Crystal record: Nb6MoW3 (Amm2)

Nb6MoW3 was derived from Nb3Mo2 (I4/mmm) by replacing 75% of the Mo by W in an ordered pattern.

Method
Structure relaxed by r2SCAN in a DFT program. Relaxed separately: the hybrid HSE06, PBEsol and the machine-learned potential PET-OMAD-S.

Computing times, on virtual CPUs of a shared AMD EPYC server
Method | k-points | One run
r2SCAN | 7×7×7 | 2.1 min on 1 CPU
PBEsol | 7×7×7 | 62 s on 1 CPU
HSE06 | 7×7×7 | 86 s on 12 CPUs
PET-OMAD-S | n/a | under 1 s on 1 CPU
One run is the wall time to compute the 10-atom cell from scratch, at fixed geometry with those k-points, plus any analysis of its bands, orbitals and charges, which differs between methods.

HSE06 tends to make a metal's bands too wide and its moments too large, so a GGA is often nearer to measurement. The density of states is a broadened average over interpolated bands, and can be 20% or more from the value at the Fermi level itself.

Structure
data_Nb6MoW3
_symmetry_space_group_name_H-M 'Amm2'
_symmetry_Int_Tables_number 38
_cell_length_a 4.58
_cell_length_b 4.573
_cell_length_c 16.255
_cell_angle_alpha 90
_cell_angle_beta 90
_cell_angle_gamma 90
loop_
_atom_site_label
_atom_site_fract_x
_atom_site_fract_y
_atom_site_fract_z
Nb1 0 0 0.9996
Nb2 0.5 0 0.4998
Nb3 0 0 0.8037
Nb4 0.5 0 0.3035
Nb5 0.5 0 0.697
Nb6 0 0 0.1963
W1 0 0 0.6003
W2 0.5 0 0.0996
W3 0.5 0 0.9002
Mo1 0 0 0.4

Stability
At 0 K, r2SCAN finds no imaginary vibration at the zone centre.

Properties
Property | r2SCAN | HSE06 | PBEsol | PET-OMAD-S
Formation energy (eV/atom) | −0.055 | −0.057 | −0.061 | −0.046
Volume per atom (Å³) | 17.02 | 16.84 | 16.63 | 16.70
Bulk modulus (GPa) | n/a | n/a | 229 | 195
Density of states within 0.4 eV of E_F (states/eV per atom) | 0.86 | 0.74 | 0.85 | n/a
Shear modulus (GPa) | n/a | n/a | 72 | 55
Debye temperature from elasticity (K) | n/a | n/a | 321 | 281

It has no band gap in r2SCAN, and the states at the Fermi level are mainly Nb d and W d. It has none in HSE06 either.